Relaxed structures: Al3InAs4

In Al3InAs4, every As atom was replaced by N, P or Sb. Each began in the structure of Al3InAs4, and the atoms and the lattice relaxed within its symmetry.

Al3InAs4 (P-43m), relaxed in r2SCAN+D3(BJ) (VASP):
{"group": "P-43m", "cell": {"a": 5.753}, "sites": [["Al", "3c", 0, 0.5, 0.5], ["As", "4e", 0.2607, 0.2607, 0.7393], ["In", "1a", 0, 0, 0]]}

Al3InN4 (P-43m), relaxed in PBE (VASP):
{"group": "P-43m", "cell": {"a": 4.558}, "sites": [["Al", "3c", 0, 0.5, 0.5], ["In", "1a", 0, 0, 0], ["N", "4e", 0.2697, 0.2697, 0.7303]]}

Al3InN4 (P-43m), relaxed in r2SCAN+D3(BJ) (VASP):
{"group": "P-43m", "cell": {"a": 4.509}, "sites": [["Al", "3c", 0, 0.5, 0.5], ["In", "1a", 0, 0, 0], ["N", "4e", 0.2697, 0.2697, 0.7303]]}

Al3InN4 (P-43m), relaxed in LDA (CP2K):
{"group": "P-43m", "cell": {"a": 4.489}, "sites": [["Al", "3c", 0, 0.5, 0.5], ["In", "1a", 0, 0, 0], ["N", "4e", 0.2697, 0.2697, 0.7303]]}

Al3InP4 (P-43m), relaxed in PBE (VASP):
{"group": "P-43m", "cell": {"a": 5.612}, "sites": [["Al", "3c", 0, 0.5, 0.5], ["In", "1a", 0, 0, 0], ["P", "4e", 0.2613, 0.2613, 0.7387]]}

Al3InP4 (P-43m), relaxed in r2SCAN+D3(BJ) (VASP):
{"group": "P-43m", "cell": {"a": 5.551}, "sites": [["Al", "3c", 0, 0.5, 0.5], ["In", "1a", 0, 0, 0], ["P", "4e", 0.2611, 0.2611, 0.7389]]}

Al3InP4 (P-43m), relaxed in LDA (CP2K):
{"group": "P-43m", "cell": {"a": 5.526}, "sites": [["Al", "3c", 0, 0.5, 0.5], ["In", "1a", 0, 0, 0], ["P", "4e", 0.261, 0.261, 0.739]]}

Al3InSb4 (P-43m), relaxed in PBE (VASP):
{"group": "P-43m", "cell": {"a": 6.327}, "sites": [["Al", "3c", 0, 0.5, 0.5], ["In", "1a", 0, 0, 0], ["Sb", "4e", 0.2584, 0.2584, 0.7416]]}

Al3InSb4 (P-43m), relaxed in r2SCAN+D3(BJ) (VASP):
{"group": "P-43m", "cell": {"a": 6.242}, "sites": [["Al", "3c", 0, 0.5, 0.5], ["In", "1a", 0, 0, 0], ["Sb", "4e", 0.2582, 0.2582, 0.7418]]}

Al3InP4 (P-43m), held on the lattice of Al3InAs4, relaxed in PBE (VASP):
{"group": "P-43m", "cell": {"a": 5.84}, "sites": [["Al", "3c", 0, 0.5, 0.5], ["In", "1a", 0, 0, 0], ["P", "4e", 0.2607, 0.2607, 0.7393]]}

Al3InP4 (P-43m), held on the lattice of Al3InAs4, relaxed in r2SCAN+D3(BJ) (VASP):
{"group": "P-43m", "cell": {"a": 5.753}, "sites": [["Al", "3c", 0, 0.5, 0.5], ["In", "1a", 0, 0, 0], ["P", "4e", 0.2606, 0.2606, 0.7394]]}

Al3InP4 (P-43m), held on the lattice of Al3InAs4, relaxed in LDA (CP2K):
{"group": "P-43m", "cell": {"a": 5.729}, "sites": [["Al", "3c", 0, 0.5, 0.5], ["In", "1a", 0, 0, 0], ["P", "4e", 0.2603, 0.2603, 0.7397]]}
